Crystal record: WSi5C6 (C222)

The starting structure is that of SiC (F-43m), with 1/6 of the Si replaced by W in one ordered arrangement.

Structure relaxed by r2SCAN in our DFT code. Relaxed separately: the hybrid HSE06 (our DFT code) and PBEsol (our DFT code).

Computing times, on virtual CPUs of a shared AMD EPYC server
Method | k-points | One run
r2SCAN (our DFT code) | 8×8×8 | 2.3 min on 1 CPU
PBEsol (our DFT code) | 8×8×8 | 77 s on 1 CPU
MGGAC (VASP) | 8×8×8 | not given
r2SCAN+SOC (our DFT code) | 8×8×8 | 2.2 min on 2 CPUs
HSE06 (our DFT code) | 8×8×8 | 2.8 min on 8 CPUs
One run is the wall time to compute the 12-atom cell from scratch, at fixed geometry with those k-points, plus any analysis of its bands, orbitals and charges, which differs between methods.

The formation energy's elemental references include diamond-cubic C. HSE06 tends to make a metal's bands too wide and its moments too large, so a GGA is often nearer to measurement. The density of states is a broadened average over interpolated bands, and can be 20% or more from the value at the Fermi level itself.

Property | Method and value
Formation energy (eV/atom) | r2SCAN gives 0.029, HSE06 gives 0.119, PBEsol gives 0.086
Volume per atom (Å³) | r2SCAN gives 10.92, HSE06 gives 10.86, PBEsol gives 10.87
Bulk modulus (GPa) | PBEsol gives 214
Density of states within 0.4 eV of E_F (states/eV per atom) | r2SCAN gives 0.38, HSE06 gives 0.31, PBEsol gives 0.40
Shear modulus (GPa) | PBEsol gives 117
Debye temperature from elasticity (K) | PBEsol gives 720

It has no band gap in r2SCAN, and the states at the Fermi level are mainly W d. It has none in HSE06 either. The tight-binding model GFN1-xTB disagrees on the volume per atom, giving 11.87 Å³.

At 0 K, r2SCAN finds no imaginary vibration at the zone centre. In r2SCAN it is unstable against its elements.

The crystal is orthorhombic (C222). Its primitive cell in POSCAR format:
WSi5C6
1.0
2.2133 -6.6632 0
2.2133 6.6632 0
0 0 4.4428
C Si W
6 5 1
Direct
0.6726 0.8488 0.762
0 0.5 0.7459
0.3274 0.1512 0.762
0.1512 0.3274 0.238
0.5 0 0.2541
0.8488 0.6726 0.238
0.1682 0.8318 0.5
0.8318 0.1682 0.5
0.6696 0.3304 0
0 0 0
0.3304 0.6696 0
0.5 0.5 0.5